Computed properties of Ge3NbO8 (Cmmm)

Ge3NbO8 was modelled from Hf3ZrO8 (Cmmm; itself made from HfO2 by substitution) by replacing Zr by Nb, then replacing Hf by Ge.

Method
We optimised the atoms and lattice with plane-wave PBEsol in VASP, keeping the symmetry. For comparison we relaxed it with LDA (our DFT code).

Computing times, on virtual CPUs of a shared Intel Xeon server
Method | k-points | One run
PBEsol (VASP) | 6×6×9 | not given
LDA (our DFT code) | 6×6×9 | 58 s on 1 CPU
r2SCAN (our DFT code) | 6×6×9 | 81 s on 2 CPUs
MGGAC (VASP) | 6×6×9 | not given
HSE06 (our DFT code) | 6×6×9 | 3.8 min on 16 CPUs
PBEsol+DMFT (w2dynamics) | 12×6×6 | not given
One run is the wall time to compute the 12-atom cell from scratch, at fixed geometry with those k-points, plus any analysis of its bands, orbitals and charges, which differs between methods. DMFT's k-points and times are for primitive cells, which can have fewer atoms, and one run covers its bands and all the iterations of its loop.

The cell's proportions changed by 23% as it relaxed. A machine-learned potential finds that this structure, once disturbed, distorts and gains at least 283 meV per atom. The density of states is a broadened average over interpolated bands, and can be 20% or more from the value at the Fermi level itself.

Structure
data_Ge3NbO8
_symmetry_space_group_name_H-M 'Cmmm'
_symmetry_Int_Tables_number 65
_cell_length_a 7.579
_cell_length_b 9.776
_cell_length_c 3.085
_cell_angle_alpha 90
_cell_angle_beta 90
_cell_angle_gamma 90
loop_
_atom_site_label
_atom_site_fract_x
_atom_site_fract_y
_atom_site_fract_z
O1 0.2454 0.1226 0.5
O2 0 0.136 0
O3 0 0.3785 0
Nb1 0 0 0.5
Ge1 0.25 0.25 0
Ge2 0 0.5 0.5

Properties
Formation energy (eV/atom): PBEsol gives −1.563, LDA gives −1.790
Volume per atom (Å³): PBEsol gives 9.52, LDA gives 9.24
Density of states within 0.4 eV of E_F (states/eV per atom): PBEsol gives 0.15, LDA gives 0.14

It has no band gap in PBEsol, and the states at the Fermi level are mainly Nb d and O p. It has none in HSE06 either. The machine-learned potential MACE-MPA-0 has no result, as it relaxes the crystal to another structure. Dynamical mean-field theory (PBEsol+DMFT in w2dynamics; U = 3.1 eV and J = 0.48 eV on Nb d; a static U of 8 eV on O p) describes the paramagnet at 600 K. Such results depend on U and J, and some true Mott insulators stay metals. The paramagnet is a Fermi liquid. It has a mass enhancement of 1.2 and no large unscreened d moment.